Relaxed structures: Ge3Si

In Ge3Si, one Ge atom in 24 (site 2 of 6) was replaced by Al, Ga or Sb. All runs used one cell of 32 atoms, in which the atoms and the lattice relaxed.

Ge3Si (Cm), relaxed in PBE (GPAW):
{"group": "Cm", "cell": {"a": 14.91, "b": 4.007, "c": 6.946, "beta": 117.75}, "sites": [["Ge", "2a", 0.0306, 0.5, 0.8633], ["Ge", "2a", 0.2181, 0, 0.5478], ["Ge", "2a", 0.2192, 0.5, 0.056], ["Ge", "2a", 0.2826, 0, 0.9494], ["Ge", "2a", 0.466, 0.5, 0.6281], ["Ge", "2a", 0.4714, 0, 0.1428], ["Si", "2a", 0.032, 0, 0.3666], ["Si", "2a", 0.2801, 0.5, 0.4459]]}

Al substituting for Ge (site 2 of 6) in Ge3Si (Cm), 1 in 24, relaxed in PBE (GPAW):
32
Lattice="3.2193 -4.0038 -6.1437 3.2193 4.0038 -6.1437 11.7282 4.0038 6.1596" pbc="T T T"
Ge 5.766 0 -10.009
Si 7.937 0 -8.911
Si 11.384 1.994 -8.391
Ge 4.118 -2.015 -7.007
Ge 4.118 2.015 -7.007
Al 7.628 0 -6.495
Ge 6.304 -1.975 -5.845
Ge 6.304 1.975 -5.845
Ge 13.768 4.004 -5.827
Ge 9.778 0 -5.285
Ge 9.774 4.004 -5.29
Ge 2.54 0 -3.847
Ge 10.022 1.996 -3.84
Ge 5.978 -2.014 -3.382
Ge 5.978 2.014 -3.382
Ge 13.471 4.004 -3.347
Si 4.73 0 -2.73
Si 12.199 2.01 -2.726
Si 12.199 5.997 -2.726
Si 8.164 2.01 -2.248
Si 15.657 4.004 -2.229
Ge 8.349 0 -0.869
Ge 8.359 4.004 -0.846
Ge 4.352 0 -0.318
Ge 11.856 2.003 -0.325
Ge 11.856 6.005 -0.325
Ge 10.556 4.004 0.31
Ge 14.039 2.004 0.855
Ge 14.039 6.004 0.855
Ge 6.802 2.008 2.304
Ge 10.229 4.004 2.784
Si 12.412 4.004 3.901

Ga substituting for Ge (site 2 of 6) in Ge3Si (Cm), 1 in 24, relaxed in PBE (GPAW):
32
Lattice="3.2176 -4.0021 -6.1406 3.2176 4.0021 -6.1406 11.7215 4.0021 6.1561" pbc="T T T"
Ge 5.763 0 -10.001
Si 7.932 0 -8.895
Si 11.377 1.994 -8.387
Ge 4.118 -2.012 -7.004
Ge 4.118 2.012 -7.004
Ga 7.625 0 -6.491
Ge 6.306 -1.971 -5.841
Ge 6.306 1.971 -5.841
Ge 13.762 4.002 -5.823
Ge 9.764 0 -5.291
Ge 9.77 4.002 -5.289
Ge 2.537 0 -3.847
Ge 10.012 1.994 -3.841
Ge 5.974 -2.012 -3.377
Ge 5.974 2.012 -3.377
Ge 13.461 4.002 -3.346
Si 4.725 0 -2.73
Si 12.19 2.008 -2.726
Si 12.19 5.996 -2.726
Si 8.159 2.008 -2.246
Si 15.647 4.002 -2.229
Ge 8.346 0 -0.868
Ge 8.354 4.002 -0.848
Ge 4.353 0 -0.319
Ge 11.85 2.002 -0.326
Ge 11.85 6.002 -0.326
Ge 10.55 4.002 0.31
Ge 14.034 2.002 0.854
Ge 14.034 6.002 0.854
Ge 6.795 2.009 2.299
Ge 10.224 4.002 2.783
Si 12.407 4.002 3.901

Sb substituting for Ge (site 2 of 6) in Ge3Si (Cm), 1 in 24, relaxed in PBE (GPAW):
32
Lattice="3.2565 -4.0467 -6.2074 3.2565 4.0467 -6.2074 11.7058 4.0467 6.1405" pbc="T T T"
Ge 5.786 0 -10.138
Si 8.013 0 -9.119
Si 11.464 2.03 -8.505
Ge 4.099 -2.037 -7.122
Ge 4.099 2.037 -7.122
Sb 7.638 0 -6.556
Ge 6.259 -2.16 -5.878
Ge 6.259 2.16 -5.878
Ge 13.843 4.047 -5.936
Ge 9.863 4.047 -5.389
Ge 10.003 0 -5.308
Ge 2.531 0 -3.907
Ge 10.045 2.054 -3.906
Ge 6.004 -2.008 -3.397
Ge 6.004 2.008 -3.397
Ge 13.49 4.047 -3.447
Si 4.723 0 -2.794
Si 12.241 2.034 -2.8
Si 12.241 6.059 -2.8
Si 8.207 2.016 -2.298
Si 15.694 4.047 -2.333
Ge 8.407 4.047 -0.954
Ge 8.386 0 -0.925
Ge 4.424 0 -0.385
Ge 11.857 2.022 -0.404
Ge 11.857 6.071 -0.404
Ge 10.591 4.047 0.259
Ge 14.048 2.03 0.783
Ge 14.048 6.064 0.783
Ge 6.789 1.992 2.302
Ge 10.195 4.047 2.738
Si 12.397 4.047 3.846
